Relaxed structures from a DFT study of interstitial B in LiTaO3 (R3c)

They can include metastable forms and reference structures, such as a clean host or a free molecule. Learned potentials proposed many of the starting structures, and made any amorphous part.

A periodic cell (BLi16O48Ta16, charge -1), relaxed in r2SCAN:
81
Lattice="5.1374 -8.8982 0 -5.1374 -8.8982 0 -5.1374 -2.9661 -9.201" pbc="T T T"
Li -5.26 -11.809 -9.196
Li -7.663 -7.41 -9.129
Li -2.588 -7.416 -9.08
B -1.52 -12.798 -8.675
Ta -2.584 -10.493 -8.674
Ta -5.099 -14.883 -8.445
Ta -7.727 -10.411 -8.435
Ta -5.187 -5.789 -8.427
O -1.324 -11.777 -7.669
O -4.138 -16.234 -7.462
O -6.764 -15.089 -7.499
O -6.665 -11.745 -7.51
O -4.152 -10.721 -7.527
O -2.007 -8.947 -7.53
O -4.163 -19.448 -7.398
O -1.624 -15.283 -7.4
O -4.476 -13.406 -7.407
O -7.016 -8.95 -7.422
O -4.161 -7.208 -7.439
O -4.35 -4.453 -7.334
Li -5.071 -8.915 -6.999
Li -2.576 -13.633 -6.813
Li -0.115 -8.939 -6.845
Li -2.479 -4.535 -6.793
Ta -5.102 -11.882 -6.179
Ta -2.596 -7.461 -6.214
Ta -2.563 -16.405 -6.129
Ta 0.118 -11.869 -6.114
O -3.197 -14.813 -5.181
O -6.109 -13.194 -5.157
O -0.997 -13.182 -5.233
O -3.463 -12.06 -5.186
O -5.778 -10.381 -5.172
O -0.651 -10.377 -5.192
O -3.584 -8.78 -5.192
O -0.917 -7.693 -5.249
O -3.135 -5.917 -5.157
O -3.537 -17.723 -5.114
O -6.079 -7.634 -5.08
O -3.429 -3.134 -5.113
Li -5.086 -5.92 -4.664
Li -0.005 -6.012 -4.582
Li -2.529 -10.37 -4.534
Li 2.568 -10.389 -4.32
Ta -2.56 -13.35 -3.885
Ta -5.123 -8.941 -3.898
Ta 0.009 -8.896 -3.844
Ta -2.491 -4.411 -3.811
O 0.583 -7.281 -2.973
O -1.541 -14.666 -2.934
O 0.93 -13.557 -2.911
O -4.191 -13.507 -2.891
O -1.873 -11.836 -2.888
O -4.104 -10.231 -2.871
O -1.64 -9.123 -2.895
O -1.583 -18.033 -2.797
O 0.989 -10.192 -2.838
O -4.469 -7.461 -2.795
O -1.574 -5.762 -2.834
O -1.928 -2.915 -2.786
Li -2.597 -16.304 -2.426
Li 0.092 -11.822 -2.233
Li -2.507 -7.449 -2.25
Li 0.022 -2.959 -2.248
Ta 0.023 -14.762 -1.609
Ta -2.517 -10.452 -1.549
Ta 0.008 -5.863 -1.537
Ta 2.539 -10.234 -1.357
Li -4.914 -8.644 -1.13
O 1.574 -8.601 -0.893
O -1.036 -16.128 -0.708
O -0.666 -13.315 -0.588
O -3.537 -11.691 -0.553
O 1.553 -11.739 -0.58
O -0.888 -10.607 -0.556
O -3.098 -8.839 -0.627
O 1.647 -6.06 -0.581
O -0.635 -4.28 -0.625
O -0.571 -1.32 -0.595
O -0.988 -7.156 -0.548
O -3.524 -6.144 -0.544

A periodic cell (BLi16O48Ta16, charge +3), relaxed in HSE06:
81
Lattice="5.1374 -8.8982 0 -5.1374 -8.8982 0 -5.1374 -2.9661 -9.201" pbc="T T T"
Li -5.091 -11.919 -9.155
Li -2.555 -7.456 -9.132
Ta -5.173 -14.811 -8.465
Ta -7.577 -10.356 -8.535
Ta -5.122 -6.022 -8.528
Ta -2.599 -10.398 -8.437
Li -5.21 -17.692 -8.162
O -4.121 -16.132 -7.529
O -6.773 -15.067 -7.46
O -1.633 -14.971 -7.455
O -4.541 -13.286 -7.504
O -6.743 -11.684 -7.457
O -4.212 -10.612 -7.46
O -1.947 -8.853 -7.499
O -7.062 -8.833 -7.524
O -4.155 -7.234 -7.466
O -4.452 -4.424 -7.532
O -1.55 -11.679 -7.408
O -4.185 -19.255 -7.236
Li -2.679 -13.291 -6.902
Li -2.517 -4.489 -6.852
Li -5.126 -8.911 -6.831
Ta -2.518 -16.199 -6.271
Ta -0.027 -12.17 -6.229
Ta -5.174 -11.884 -6.154
Ta -2.54 -7.448 -6.134
B 0.724 -9.767 -6.022
O -3.64 -17.772 -5.341
O -0.376 -10.255 -5.323
O -3.245 -14.84 -5.16
O -1.019 -13.277 -5.155
O -6.165 -13.186 -5.175
O -3.51 -12.13 -5.199
O -5.774 -10.361 -5.167
O -3.587 -8.741 -5.189
O -6.133 -7.669 -5.193
O -3.206 -5.915 -5.179
O -3.547 -3.221 -5.191
O -0.959 -7.635 -5.08
Li -5.173 -14.828 -4.662
Li -2.622 -10.411 -4.664
Li -5.122 -6.045 -4.574
Li -2.497 -1.592 -4.416
Ta -5.171 -8.929 -3.872
Ta -2.59 -4.484 -3.862
Ta -2.629 -13.347 -3.832
Ta -0.064 -8.816 -3.707
O -1.651 -18.031 -2.883
O -1.633 -14.666 -2.85
O 0.907 -13.567 -2.87
O -4.253 -13.533 -2.853
O -1.963 -11.813 -2.918
O 0.975 -10.172 -2.876
O -4.541 -7.37 -2.913
O -1.983 -2.926 -2.906
O -4.159 -10.192 -2.844
O -1.673 -9.1 -2.847
O 0.684 -7.353 -2.844
O -1.586 -5.769 -2.849
Li -0.07 -2.914 -2.354
Li -0.011 -11.842 -2.276
Li -2.64 -7.4 -2.341
Li 2.583 -7.457 -2.212
Ta -0.043 -14.837 -1.645
Ta 0.015 -5.891 -1.568
Ta -2.619 -10.4 -1.53
Ta 2.552 -10.408 -1.544
O -3.585 -11.747 -0.584
O 1.528 -11.691 -0.601
O -0.964 -10.62 -0.596
O 1.965 -8.857 -0.567
O -0.995 -7.269 -0.584
O -0.94 -1.734 -0.6
O -1.001 -16.111 -0.527
O -0.624 -13.372 -0.516
O -3.232 -8.884 -0.522
O -3.594 -6.203 -0.516
O 1.59 -6.149 -0.545
O -0.698 -4.434 -0.548
Li -5.19 -8.925 -0.299
Li 2.459 -13.369 -0.073

A periodic cell (BLi16O48Ta16, charge +2, net moment 1 μB), relaxed in HSE06:
81
Lattice="5.1374 -8.8982 0 -5.1374 -8.8982 0 -5.1374 -2.9661 -9.201" pbc="T T T"
Li -7.68 -16.283 -9.169
Li -2.608 -16.311 -9.169
Li -5.12 -11.906 -9.168
Ta -7.633 -10.346 -8.528
Ta -2.65 -10.329 -8.527
Ta -5.145 -6.026 -8.53
Ta -5.143 -14.833 -8.435
O -4.207 -19.294 -7.558
O -4.332 -4.508 -7.562
O -4.091 -16.09 -7.46
O -6.761 -15.105 -7.467
O -1.582 -15.002 -7.472
O -4.57 -13.284 -7.47
O -1.743 -11.787 -7.55
O -6.766 -11.661 -7.467
O -4.257 -10.59 -7.514
O -1.929 -8.918 -7.475
O -7.046 -8.81 -7.521
O -4.116 -7.289 -7.511
Li -5.131 -17.642 -6.903
Li -7.581 -13.437 -6.902
Li -2.711 -13.422 -6.909
Ta -0.004 -11.867 -6.86
Li -5.141 -8.903 -6.872
Ta -2.524 -16.33 -6.161
Ta -5.156 -11.825 -6.156
Ta -2.602 -7.453 -6.16
O -3.559 -17.594 -5.181
O -3.097 -14.716 -5.227
O -6.245 -13.126 -5.218
O -3.539 -12.075 -5.177
O -5.806 -10.315 -5.187
O -3.574 -8.765 -5.181
O -0.925 -7.744 -5.219
O -6.037 -7.606 -5.179
O -3.181 -5.914 -5.184
O -0.812 -12.983 -4.992
O 1.373 -12.007 -4.992
O -0.561 -10.599 -4.99
Li -5.135 -14.835 -4.739
B -0.001 -11.865 -4.73
Li 0.017 -14.818 -4.536
Li -2.567 -10.407 -4.537
Li 2.546 -10.374 -4.535
Ta -5.143 -8.901 -3.877
Ta -2.612 -13.344 -3.827
Ta 0.021 -8.872 -3.825
Ta -2.561 -4.486 -3.825
O -1.582 -14.63 -2.877
O 0.926 -13.573 -2.867
O -4.24 -13.539 -2.898
O -1.946 -11.808 -2.872
O 1.014 -10.203 -2.862
O -1.613 -9.111 -2.885
O -4.534 -7.391 -2.85
O 0.668 -7.354 -2.898
O -1.575 -5.799 -2.89
O -1.952 -2.943 -2.889
O -1.608 -18.02 -2.849
O -4.145 -10.171 -2.843
Li -2.521 -16.326 -2.296
Li -5.156 -11.821 -2.299
Li -2.61 -7.461 -2.297
Li -0.004 -11.87 -2.042
Ta -2.554 -10.399 -1.551
Ta -0.004 -5.937 -1.6
Ta -0.002 -14.816 -1.545
Ta 2.551 -10.395 -1.549
Li -5.135 -8.903 -0.863
O -1.031 -16.143 -0.607
O -0.627 -13.292 -0.571
O -3.563 -11.719 -0.618
O 1.553 -11.692 -0.565
O -0.929 -10.603 -0.565
O -3.183 -8.827 -0.613
O 1.912 -8.849 -0.618
O -0.97 -7.254 -0.602
O -3.484 -6.12 -0.615
O 1.627 -6.112 -0.604
O -0.655 -4.428 -0.612
O -0.92 -1.721 -0.606

A periodic cell (BLi16O48Ta16, charge +1), relaxed in HSE06:
81
Lattice="5.1374 -8.8982 0 -5.1374 -8.8982 0 -5.1374 -2.9661 -9.201" pbc="T T T"
Li -2.571 -7.416 -9.182
Ta -5.225 -14.91 -8.476
Ta -7.71 -10.382 -8.527
Ta -2.589 -10.269 -8.476
Ta -5.038 -5.973 -8.477
O -1.714 -14.931 -7.699
O -4.38 -13.296 -7.68
O -1.618 -11.806 -7.679
O -4.211 -19.531 -7.569
O -6.667 -11.675 -7.567
O -7.1 -8.825 -7.575
O -4.202 -16.144 -7.458
O -6.824 -15.027 -7.469
O -4.174 -10.538 -7.462
O -1.898 -8.828 -7.466
O -4.129 -7.288 -7.466
O -4.467 -4.461 -7.467
Li -5.171 -8.915 -6.857
Li 0.026 -8.926 -6.854
Li -2.566 -4.413 -6.862
Li -2.57 -13.353 -6.611
Ta -2.587 -16.295 -6.225
Ta -5.102 -11.871 -6.232
Ta -0.02 -11.9 -6.23
Ta -2.569 -7.418 -6.113
O -3.568 -17.599 -5.288
O -3.178 -14.765 -5.251
O -6.146 -13.154 -5.26
O -5.739 -10.354 -5.291
O -0.61 -10.343 -5.267
O -6.081 -7.639 -5.265
O -3.529 -3.2 -5.285
O -1.03 -13.175 -5.246
O -3.488 -12.106 -5.246
O -3.574 -8.734 -5.175
O -0.927 -7.629 -5.173
O -3.206 -5.891 -5.17
Li -7.7 -10.39 -4.991
Li -5.135 -14.816 -4.598
Li -0.015 -14.844 -4.597
Li -2.549 -10.396 -4.6
Ta -5.163 -8.939 -3.901
Ta 0.036 -8.909 -3.896
Ta -2.587 -4.412 -3.899
Ta -2.572 -13.35 -3.847
O -1.706 -18.185 -3.051
O 1.181 -10.183 -3.038
O -2.048 -2.785 -3.042
O -1.593 -14.683 -2.922
O 0.918 -13.565 -2.927
O -4.216 -13.527 -2.929
O -1.901 -11.829 -2.93
O -4.126 -10.217 -2.925
O -1.571 -9.162 -2.915
O -4.581 -7.407 -2.916
O 0.637 -7.36 -2.935
O -1.559 -5.681 -2.913
B 2.569 -10.384 -2.549
Li 2.557 -7.589 -2.253
Li -2.572 -7.422 -2.311
Li 0.155 -11.796 -2.249
Li -0.147 -2.875 -2.248
Ta -0.029 -14.838 -1.609
Ta -2.555 -10.413 -1.603
Ta 0.01 -5.912 -1.608
O -3.155 -8.86 -0.657
O -1.015 -7.204 -0.651
O -1.039 -16.139 -0.634
O -0.686 -13.341 -0.585
O 1.503 -11.894 -0.56
O -3.517 -11.724 -0.586
O -0.927 -10.627 -0.624
O 1.785 -8.71 -0.554
O -3.53 -6.176 -0.649
O 1.632 -6.084 -0.583
O -0.608 -4.38 -0.639
O -0.722 -1.639 -0.559
Ta 2.57 -10.385 -0.243
Li -0.111 -8.872 -0.037
Li -5.056 -8.821 -0.04
Li -2.536 -4.557 -0.043

A periodic cell (BLi16O48Ta16, net moment 1 μB), relaxed in HSE06:
81
Lattice="5.1374 -8.8982 0 -5.1374 -8.8982 0 -5.1374 -2.9661 -9.201" pbc="T T T"
Li -5.054 -11.897 -9.121
Li -2.738 -7.364 -9.143
B -4.317 -17.026 -8.742
Ta -5.261 -14.903 -8.729
Ta -2.545 -10.395 -8.465
Ta -7.623 -10.436 -8.38
Ta -5.121 -5.891 -8.445
O -4.073 -16.354 -7.566
O -4.179 -19.472 -7.486
O -6.761 -15.148 -7.544
O -1.651 -15.078 -7.542
O -4.602 -13.401 -7.539
O -6.734 -11.781 -7.456
O -1.547 -11.704 -7.484
O -4.221 -10.665 -7.537
O -4.127 -7.214 -7.488
O -4.468 -4.393 -7.467
O -6.986 -8.935 -7.375
O -1.975 -8.905 -7.422
Li -2.678 -13.404 -6.972
Li -5.063 -8.991 -6.79
Li -2.529 -4.525 -6.821
Li -0.105 -9.015 -6.67
Ta -5.117 -11.929 -6.187
Ta 0.014 -11.882 -6.152
Ta -2.556 -7.406 -6.154
Ta -2.473 -16.344 -6.124
O -3.462 -12.13 -5.288
O -3.538 -17.593 -5.163
O -3.176 -14.795 -5.249
O -6.139 -13.195 -5.161
O -5.688 -10.368 -5.202
O -0.595 -10.318 -5.199
O -3.56 -8.702 -5.157
O -6.013 -7.586 -5.167
O -0.903 -7.62 -5.206
O -3.18 -5.877 -5.178
O -3.496 -3.169 -5.154
O -0.949 -13.164 -5.144
Li -5.112 -14.825 -4.609
Li -7.619 -10.377 -4.59
Li -2.566 -10.413 -4.624
Li 0.018 -14.813 -4.391
Ta -2.59 -13.328 -3.89
Ta 0.01 -8.873 -3.844
Ta -5.099 -8.821 -3.804
Ta -2.558 -4.439 -3.835
O -2.038 -11.694 -3.047
O -1.648 -17.991 -2.924
O -1.615 -14.621 -2.899
O -4.218 -13.554 -2.923
O 0.993 -10.194 -2.894
O -1.635 -9.046 -2.902
O 0.651 -7.346 -2.886
O -1.91 -2.908 -2.885
O 0.957 -13.523 -2.814
O -4.163 -10.163 -2.837
O -4.552 -7.321 -2.814
O -1.591 -5.751 -2.838
Li -0.094 -11.811 -2.538
Li -2.617 -7.401 -2.277
Li 0.011 -2.964 -2.267
Li -2.51 -16.292 -2.243
Ta -2.585 -10.325 -1.588
Ta 2.587 -10.342 -1.587
Ta 0.018 -5.936 -1.562
Ta -0.161 -14.54 -1.429
O -1.151 -12.943 -0.991
O -1.045 -16.079 -0.577
O -3.581 -11.582 -0.568
O 1.581 -11.641 -0.605
O -0.924 -10.482 -0.634
O 1.946 -8.83 -0.622
O -3.182 -8.748 -0.632
O -1.009 -7.198 -0.551
O 1.613 -6.13 -0.557
O -0.539 -4.344 -0.63
O -0.949 -1.66 -0.565
O -3.43 -5.921 -0.333
Li -2.341 -4.208 -0.171
Li 0.019 -17.697 -0.025

A periodic cell (BLi16O48Ta16, charge -1), relaxed in HSE06:
81
Lattice="5.1374 -8.8982 0 -5.1374 -8.8982 0 -5.1374 -2.9661 -9.201" pbc="T T T"
Li -5.054 -11.928 -9.114
Li -2.743 -7.362 -9.121
B -4.349 -17.037 -8.736
Ta -5.238 -14.971 -8.748
Ta -2.538 -10.4 -8.483
Ta -5.128 -5.889 -8.451
Ta -7.621 -10.419 -8.389
O -4.174 -19.485 -7.484
O -4.049 -16.341 -7.549
O -6.777 -15.157 -7.534
O -1.647 -15.061 -7.535
O -4.602 -13.409 -7.521
O -6.74 -11.779 -7.461
O -1.552 -11.714 -7.48
O -4.228 -10.677 -7.544
O -4.139 -7.211 -7.492
O -4.466 -4.396 -7.467
O -6.972 -8.938 -7.361
O -2.004 -8.917 -7.412
Li -2.687 -13.403 -6.968
Li -5.052 -9.007 -6.774
Li -2.515 -4.523 -6.823
Li -0.111 -9.008 -6.72
Ta -5.11 -11.948 -6.209
Ta 0.011 -11.882 -6.159
Ta -2.551 -7.387 -6.165
Ta -2.484 -16.343 -6.134
O -3.461 -12.135 -5.284
O -3.533 -17.6 -5.155
O -3.178 -14.797 -5.242
O -6.147 -13.195 -5.161
O -5.679 -10.372 -5.206
O -0.598 -10.314 -5.208
O -3.559 -8.699 -5.165
O -6.016 -7.581 -5.173
O -0.9 -7.619 -5.21
O -3.19 -5.875 -5.166
O -3.502 -3.167 -5.154
O -0.945 -13.165 -5.14
Li -5.127 -14.817 -4.61
Li -7.598 -10.379 -4.593
Li -2.577 -10.417 -4.629
Li 0.013 -14.816 -4.35
Ta -2.583 -13.34 -3.883
Ta 0.015 -8.872 -3.853
Ta -5.091 -8.814 -3.815
Ta -2.568 -4.43 -3.829
O -2.032 -11.696 -3.048
O -1.644 -17.977 -2.936
O -1.621 -14.624 -2.897
O -4.22 -13.549 -2.917
O 0.997 -10.196 -2.905
O -1.628 -9.045 -2.903
O 0.649 -7.343 -2.889
O -1.894 -2.892 -2.9
O 0.974 -13.495 -2.791
O -4.154 -10.158 -2.843
O -4.542 -7.322 -2.819
O -1.59 -5.75 -2.843
Li -0.095 -11.807 -2.526
Li -5.12 -11.847 -2.28
Li -2.623 -7.4 -2.271
Li -2.491 -16.289 -2.238
Ta -2.571 -10.33 -1.584
Ta 2.595 -10.33 -1.596
Ta 0.015 -5.929 -1.562
Ta -0.15 -14.512 -1.364
O -1.178 -12.947 -0.985
O -1.075 -16.119 -0.58
O -3.587 -11.588 -0.576
O 1.603 -11.581 -0.587
O -0.918 -10.504 -0.648
O -3.174 -8.757 -0.631
O 1.927 -8.818 -0.64
O -0.999 -7.206 -0.557
O 1.602 -6.115 -0.551
O -0.565 -4.343 -0.63
O -0.937 -1.645 -0.573
O -3.402 -5.938 -0.323
Li -2.391 -4.21 -0.187
Li 0.026 -17.688 -0.033

A periodic cell (BLi16O48Ta16, charge +2, net moment 1 μB), relaxed in HSE06:
81
Lattice="5.1374 -8.8982 0 -5.1374 -8.8982 0 -5.1374 -2.9661 -9.201" pbc="T T T"
Li -5.085 -11.911 -9.157
Li -2.564 -7.487 -9.131
Ta -5.178 -14.809 -8.468
Ta -7.573 -10.358 -8.537
Ta -5.089 -5.982 -8.518
Ta -2.605 -10.415 -8.437
Li -5.218 -17.692 -8.151
O -4.478 -4.407 -7.597
O -4.123 -16.129 -7.531
O -6.775 -15.05 -7.461
O -1.633 -14.972 -7.463
O -4.53 -13.284 -7.513
O -6.747 -11.689 -7.456
O -4.232 -10.611 -7.472
O -7.055 -8.833 -7.527
O -1.945 -8.837 -7.513
O -4.154 -7.252 -7.462
O -1.58 -11.674 -7.436
O -4.182 -19.247 -7.229
Li -2.661 -13.285 -6.918
Li -5.119 -8.912 -6.85
Li -2.571 -4.474 -6.838
Ta -2.513 -16.19 -6.282
Ta -0.049 -12.154 -6.204
Ta -5.167 -11.893 -6.153
Ta -2.545 -7.458 -6.147
B 0.738 -9.764 -6.014
O -3.62 -17.767 -5.344
O -0.36 -10.23 -5.307
O -3.244 -14.839 -5.163
O -6.122 -13.203 -5.171
O -3.497 -12.118 -5.204
O -5.771 -10.364 -5.167
O -3.585 -8.749 -5.185
O -6.126 -7.663 -5.199
O -3.206 -5.923 -5.185
O -3.462 -3.241 -5.185
O -1.02 -13.294 -5.132
O -0.957 -7.635 -5.089
Li -2.642 -10.412 -4.623
Li -5.111 -6.038 -4.576
Li -0.044 -5.942 -4.612
Li -2.495 -1.617 -4.423
Ta -5.178 -8.927 -3.877
Ta -2.605 -4.456 -3.892
Ta -2.622 -13.348 -3.836
Ta -0.067 -8.811 -3.717
O -1.658 -18.018 -2.894
O 0.911 -13.572 -2.861
O -4.247 -13.524 -2.861
O -1.959 -11.806 -2.925
O -4.16 -10.193 -2.852
O 0.967 -10.178 -2.882
O -4.539 -7.369 -2.918
O 0.692 -7.349 -2.862
O -1.568 -5.781 -2.867
O -1.965 -2.921 -2.905
O -1.633 -14.665 -2.839
O -1.679 -9.094 -2.847
Li -2.627 -7.377 -2.356
Li -0.007 -11.846 -2.277
Li -0.076 -2.92 -2.32
Li 2.563 -7.445 -2.187
Ta -0.039 -14.845 -1.642
Ta 2.549 -10.411 -1.559
Ta -0.005 -5.869 -1.574
Ta -2.619 -10.392 -1.538
O -3.569 -11.757 -0.601
O 1.522 -11.691 -0.606
O -0.966 -10.613 -0.599
O 1.962 -8.862 -0.579
O -0.999 -7.273 -0.584
O 1.59 -6.153 -0.575
O -0.697 -4.424 -0.564
O -0.942 -1.743 -0.629
O -0.988 -16.116 -0.524
O -0.624 -13.372 -0.514
O -3.238 -8.882 -0.523
O -3.585 -6.196 -0.514
Li -5.207 -8.952 -0.189
Li 2.48 -13.355 -0.088

A periodic cell (BLi16O48Ta16, charge +3), relaxed in DD-RSH-CAM:
81
Lattice="5.1374 -8.8982 0 -5.1374 -8.8982 0 -5.1374 -2.9661 -9.201" pbc="T T T"
Li -5.078 -11.925 -9.152
Li -2.549 -7.471 -9.124
Ta -5.176 -14.811 -8.469
Ta -7.572 -10.343 -8.54
Ta -5.118 -6.016 -8.531
Ta -2.599 -10.4 -8.442
Li -5.22 -17.669 -8.124
O -4.103 -16.111 -7.537
O -1.619 -14.979 -7.451
O -4.557 -13.288 -7.506
O -6.737 -11.666 -7.457
O -4.2 -10.631 -7.46
O -7.06 -8.835 -7.521
O -1.969 -8.846 -7.513
O -4.144 -7.21 -7.468
O -4.485 -4.412 -7.525
O -6.753 -15.077 -7.446
O -1.551 -11.657 -7.396
O -4.154 -19.247 -7.222
Li -2.695 -13.279 -6.912
Li -2.525 -4.49 -6.856
Li -5.108 -8.91 -6.836
Ta -2.511 -16.197 -6.278
Ta -0.037 -12.156 -6.222
Ta -5.186 -11.884 -6.162
Ta -2.541 -7.452 -6.133
B 0.777 -9.763 -6.026
O -3.63 -17.75 -5.357
O -0.306 -10.256 -5.321
O -3.223 -14.849 -5.158
O -6.179 -13.173 -5.178
O -3.534 -12.153 -5.194
O -5.755 -10.366 -5.159
O -3.6 -8.729 -5.193
O -6.135 -7.677 -5.189
O -3.189 -5.929 -5.165
O -3.559 -3.255 -5.188
O -1.028 -13.252 -5.149
O -0.968 -7.652 -5.085
Li -5.175 -14.834 -4.697
Li -2.783 -10.429 -4.551
Li -5.114 -6.05 -4.569
Li -2.47 -1.621 -4.404
Ta -5.184 -8.915 -3.877
Ta -2.593 -4.49 -3.862
Ta -2.627 -13.35 -3.834
Ta -0.068 -8.829 -3.718
O -1.644 -18.043 -2.882
O -4.242 -13.551 -2.852
O 0.922 -13.587 -2.856
O -1.991 -11.815 -2.92
O -4.142 -10.174 -2.866
O 0.984 -10.152 -2.873
O -4.559 -7.373 -2.903
O 0.656 -7.362 -2.852
O -2.004 -2.921 -2.916
O -1.621 -14.65 -2.84
O -1.66 -9.119 -2.848
O -1.578 -5.754 -2.844
Li -5.213 -11.802 -2.381
Li -2.638 -7.396 -2.373
Li -0.004 -11.836 -2.289
Li 2.569 -7.46 -2.228
Ta -0.046 -14.842 -1.633
Ta 0.018 -5.889 -1.578
Ta -2.618 -10.393 -1.526
Ta 2.552 -10.411 -1.544
O -3.59 -11.72 -0.575
O 1.518 -11.675 -0.604
O -0.972 -10.64 -0.6
O 1.982 -8.865 -0.565
O -1.002 -7.249 -0.582
O 1.586 -6.175 -0.555
O -0.949 -1.742 -0.607
O -1.001 -16.111 -0.526
O -0.611 -13.386 -0.495
O -3.216 -8.884 -0.527
O -3.599 -6.212 -0.507
O -0.669 -4.432 -0.548
Li -5.186 -8.933 -0.338
Li 2.444 -13.362 -0.087

A periodic cell (BLi16O48Ta16, charge +2, net moment 1 μB), relaxed in DD-RSH-CAM:
81
Lattice="5.1374 -8.8982 0 -5.1374 -8.8982 0 -5.1374 -2.9661 -9.201" pbc="T T T"
Li -7.677 -16.281 -9.179
Li -2.612 -16.31 -9.18
Li -5.121 -11.909 -9.178
Ta -7.632 -10.341 -8.531
Ta -2.654 -10.331 -8.53
Ta -5.142 -6.029 -8.533
Ta -5.143 -14.833 -8.436
O -4.194 -19.3 -7.551
O -4.344 -4.516 -7.554
O -4.086 -16.074 -7.458
O -6.749 -15.117 -7.464
O -1.572 -15.018 -7.475
O -4.586 -13.288 -7.466
O -1.742 -11.773 -7.544
O -6.757 -11.645 -7.472
O -4.249 -10.602 -7.513
O -1.947 -8.919 -7.477
O -7.06 -8.811 -7.519
O -4.109 -7.276 -7.51
Li -5.13 -17.63 -6.922
Li -7.572 -13.444 -6.92
Li -2.721 -13.427 -6.927
Ta -0.003 -11.866 -6.874
Li -5.14 -8.903 -6.881
Ta -2.523 -16.327 -6.164
Ta -5.158 -11.824 -6.158
Ta -2.601 -7.455 -6.162
O -3.565 -17.573 -5.177
O -3.074 -14.714 -5.23
O -6.26 -13.106 -5.221
O -3.553 -12.092 -5.173
O -5.788 -10.317 -5.182
O -3.581 -8.747 -5.176
O -0.934 -7.765 -5.221
O -6.048 -7.621 -5.175
O -3.16 -5.919 -5.18
O -0.811 -12.967 -4.972
O 1.359 -12.015 -4.973
O -0.547 -10.609 -4.97
Li -5.137 -14.835 -4.754
B -0.001 -11.865 -4.731
Li 0.021 -14.821 -4.538
Li -2.572 -10.41 -4.538
Li 2.547 -10.368 -4.536
Ta -5.143 -8.901 -3.878
Ta -2.608 -13.342 -3.828
Ta 0.021 -8.875 -3.826
Ta -2.564 -4.484 -3.826
O -1.578 -14.617 -2.872
O -4.225 -13.553 -2.895
O 0.935 -13.593 -2.864
O -1.969 -11.806 -2.869
O 1.028 -10.184 -2.86
O -1.602 -9.123 -2.879
O 0.649 -7.361 -2.894
O -1.57 -5.779 -2.888
O -1.966 -2.947 -2.882
O -1.598 -18.033 -2.845
O -4.138 -10.156 -2.84
O -4.549 -7.395 -2.846
Li -2.517 -16.329 -2.303
Li -5.155 -11.817 -2.305
Li -2.613 -7.462 -2.304
Li -0.004 -11.87 -2.025
Ta -2.555 -10.395 -1.553
Ta 2.554 -10.395 -1.55
Ta -0.004 -5.937 -1.607
Ta -0.004 -14.818 -1.547
Li -5.136 -8.903 -0.859
O -1.04 -16.132 -0.608
O -0.61 -13.292 -0.57
O -3.567 -11.703 -0.613
O 1.544 -11.676 -0.565
O -0.938 -10.618 -0.565
O 1.927 -8.853 -0.613
O -3.171 -8.826 -0.613
O -0.979 -7.234 -0.602
O -3.495 -6.131 -0.611
O 1.615 -6.128 -0.603
O -0.635 -4.431 -0.61
O -0.925 -1.733 -0.606

A periodic cell (BLi16O48Ta16, charge +1), relaxed in DD-RSH-CAM:
81
Lattice="5.1374 -8.8982 0 -5.1374 -8.8982 0 -5.1374 -2.9661 -9.201" pbc="T T T"
Ta -5.228 -14.912 -8.456
Ta -7.71 -10.383 -8.526
Ta -2.591 -10.268 -8.458
Ta -5.033 -5.974 -8.458
O -1.691 -14.963 -7.682
O -4.42 -13.301 -7.665
O -1.602 -11.77 -7.665
O -4.204 -19.546 -7.57
O -6.658 -11.662 -7.569
O -7.118 -8.825 -7.577
O -6.824 -15.036 -7.462
O -4.166 -10.542 -7.452
O -1.906 -8.823 -7.46
O -4.122 -7.285 -7.458
O -4.475 -4.466 -7.456
O -4.202 -16.135 -7.447
Li -5.172 -8.918 -6.862
Li 0.027 -8.926 -6.859
Li -2.568 -4.413 -6.867
Li -2.571 -13.353 -6.62
Ta -2.579 -16.298 -6.224
Ta -5.109 -11.875 -6.229
Ta -0.019 -11.892 -6.228
Ta -2.569 -7.418 -6.117
O -3.577 -17.587 -5.292
O -3.158 -14.764 -5.254
O -6.159 -13.148 -5.267
O -5.729 -10.354 -5.296
O -0.599 -10.336 -5.274
O -6.081 -7.653 -5.271
O -3.534 -3.209 -5.29
O -1.042 -13.157 -5.249
O -3.498 -12.124 -5.248
O -3.578 -8.722 -5.172
O -0.935 -7.638 -5.17
O -3.194 -5.894 -5.168
Li -7.701 -10.389 -5.004
Li -5.133 -14.817 -4.602
Li -0.017 -14.842 -4.603
Li -2.552 -10.399 -4.606
Ta -2.572 -13.35 -3.854
Ta -5.156 -8.938 -3.906
Ta 0.033 -8.904 -3.902
Ta -2.591 -4.42 -3.905
O -1.709 -18.19 -3.082
O 1.189 -10.183 -3.071
O -2.052 -2.778 -3.076
O -1.57 -14.653 -2.923
O -4.201 -13.562 -2.928
O 0.933 -13.576 -2.918
O -1.939 -11.825 -2.931
O -4.124 -10.198 -2.917
O -1.559 -9.186 -2.911
O -4.608 -7.405 -2.914
O 0.619 -7.368 -2.925
O -1.542 -5.657 -2.911
B 2.57 -10.383 -2.599
Li -2.572 -7.422 -2.309
Li 0.173 -11.8 -2.245
Li 2.545 -7.601 -2.249
Li -0.152 -2.858 -2.244
Ta -0.035 -14.839 -1.602
Ta -2.55 -10.418 -1.599
Ta 0.013 -5.906 -1.602
O -3.14 -8.861 -0.655
O -1.055 -16.129 -0.635
O -0.672 -13.341 -0.577
O -3.523 -11.711 -0.576
O -0.926 -10.645 -0.627
O -1.024 -7.19 -0.649
O -3.537 -6.191 -0.649
O 1.624 -6.096 -0.574
O -0.593 -4.37 -0.641
O 1.506 -11.895 -0.535
O 1.785 -8.713 -0.533
O -0.724 -1.636 -0.536
Ta 2.57 -10.386 -0.265
Li -0.12 -8.874 -0.043
Li -5.052 -8.813 -0.046
Li -2.531 -4.566 -0.048
Li 2.567 -4.451 -0.001
